Relaxed structures: Mg2PdCu3

Superlattices of Mg2PdCu3 and Mg2PtCu3 were built with (0001) interfaces. Each has n planes of Pd and then n of Pt, and n was varied. Indices refer to the conventional cell of the ordered crystal (R-3m). On the cubic axes of the simpler crystal in which Pd and Cu aren't told apart, (0001) is of the type {111}. Each stands free: its atoms and lattice relaxed, so the two kinds of layer share one in-plane lattice. The two pure crystals are given unstrained, in the same structure.

Mg4PdPtCu6 (R-3m), 1 + 1 superlattice, relaxed in PBEsol (VASP):
{"group": "R-3m", "cell": {"a": 4.851, "c": 25.685}, "sites": [["Cu", "18h", 0.0003, 0.5002, 0.25], ["Mg", "6c", 0, 0, 0.1875], ["Mg", "6c", 0, 0, 0.3133], ["Pd", "3b", 0, 0, 0.5], ["Pt", "3a", 0, 0, 0]]}

Mg4PdPtCu6 (R-3m), 2 + 2 superlattice, relaxed in r2SCAN (VASP):
{"group": "R-3m", "cell": {"a": 4.856, "c": 51.732}, "sites": [["Cu", "9d", 0, 0.5, 0.5], ["Cu", "9e", 0, 0.5, 0], ["Cu", "18h", 0.0002, 0.5001, 0.2499], ["Mg", "6c", 0, 0, 0.0312], ["Mg", "6c", 0, 0, 0.2183], ["Mg", "6c", 0, 0, 0.2811], ["Mg", "6c", 0, 0, 0.4684], ["Pd", "6c", 0, 0, 0.3751], ["Pt", "6c", 0, 0, 0.1251]]}

Mg4PdPtCu6 (R-3m), 2 + 2 superlattice, relaxed in PBEsol (VASP):
{"group": "R-3m", "cell": {"a": 4.85, "c": 51.396}, "sites": [["Cu", "9d", 0, 0.5, 0.5], ["Cu", "9e", 0, 0.5, 0], ["Cu", "18h", 0.0003, 0.5002, 0.2499], ["Mg", "6c", 0, 0, 0.0313], ["Mg", "6c", 0, 0, 0.2183], ["Mg", "6c", 0, 0, 0.2812], ["Mg", "6c", 0, 0, 0.4684], ["Pd", "6c", 0, 0, 0.3751], ["Pt", "6c", 0, 0, 0.1251]]}

Mg2PtCu3 (R-3m), relaxed in PBEsol (VASP):
{"group": "R-3m", "cell": {"a": 4.846, "c": 12.852}, "sites": [["Cu", "9d", 0, 0.5, 0.5], ["Mg", "6c", 0, 0, 0.3734], ["Pt", "3a", 0, 0, 0]]}
